Tetragonal Zr2Zn2Ag2InAl from first principles

Zr2Zn2Ag2InAl was derived from Zr2Pd2Ag2InAl (P-4m2) by replacing Pd by Zn.

Method
The DFT code relaxed the cell in r2SCAN, with the DFT code's soft PAW datasets, plane waves to 500 eV, Gaussian smearing of 0.1 eV. That geometry also served for the hybrid HSE06. A copy was also relaxed with PBEsol.

Computing times, on virtual CPUs of a shared Intel Xeon server
Method | k-points | One run
r2SCAN | 9×9×6 | 3.7 min on 1 CPU
PBEsol | 9×9×6 | 2.3 min on 1 CPU
r2SCAN+SOC | 9×9×6 | 2.4 min on 4 CPUs
HSE06 | 7×7×5 | 2.4 min on 6 CPUs
HSE12s+SOC | 7×7×5 | 5.6 min on 16 CPUs
One run is the wall time to compute the 8-atom cell from scratch, at fixed geometry with those k-points, plus any analysis of its bands, orbitals and charges, which differs between methods.

A machine-learned potential finds that this structure, once disturbed, distorts and gains at least 24 meV per atom. HSE06 tends to make a metal's bands too wide and its moments too large, so a GGA is often nearer to measurement. The density of states is a broadened average over interpolated bands, and can be 20% or more from the value at the Fermi level itself.

Structure
data_Zr2Zn2Ag2InAl
_symmetry_space_group_name_H-M 'P-4m2'
_symmetry_Int_Tables_number 115
_cell_length_a 4.648
_cell_length_b 4.648
_cell_length_c 6.656
_cell_angle_alpha 90
_cell_angle_beta 90
_cell_angle_gamma 90
loop_
_atom_site_label
_atom_site_fract_x
_atom_site_fract_y
_atom_site_fract_z
Al1 0 0 0.5
Zr1 0 0 0
Zr2 0.5 0.5 0.5
Zn1 0 0.5 0.26
Ag1 0.5 0 0.2625
In1 0.5 0.5 0

Stability
At 0 K, PBEsol finds no imaginary vibration at the zone centre, though the machine-learned potential MACE-MPA-0 finds it unstable, with imaginary vibration in a supercell of 64 atoms (down to 30i cm⁻¹).

Properties
Property | Method and value
Formation energy (eV/atom) | r2SCAN gives −0.137, PBEsol gives −0.156
Volume per atom (Å³) | r2SCAN gives 17.98, PBEsol gives 17.60
Bulk modulus (GPa) | PBEsol gives 114
Density of states at E_F (states/eV per atom) | r2SCAN gives 0.36, HSE06 gives 0.27, PBEsol gives 0.38
Shear modulus (GPa) | PBEsol gives 28
Debye temperature from elasticity (K) | PBEsol gives 242

It has no band gap in r2SCAN, and the states at the Fermi level are mainly Zr d. It has none in HSE06 or HSE12s+SOC either.